Relaxed structures: Ru

One point defect at a time was put into pure Ru: Ru vacancy; C interstitial. The perfect cell has 27 atoms. Its lattice was held, and the atoms relaxed.

A neutral Ru vacancy in Ru (Fm-3m), 27-atom cell, relaxed in PBE (Quantum ESPRESSO):
{"group": "Fm-3m", "cell": {"a": 11.427}, "sites": [["Ru", "24e", 0, 0, 0.3324], ["Ru", "32f", 0.1663, 0.1663, 0.3337], ["Ru", "48h", 0, 0.1686, 0.1686]]}

A neutral C interstitial in Ru (Fm-3m), 27-atom cell, relaxed in PBE (Quantum ESPRESSO):
{"group": "Fm-3m", "cell": {"a": 11.427}, "sites": [["C", "4b", 0, 0, 0.5], ["Ru", "4a", 0, 0, 0], ["Ru", "24e", 0, 0, 0.3245], ["Ru", "32f", 0.168, 0.168, 0.332], ["Ru", "48h", 0, 0.1672, 0.1672]]}
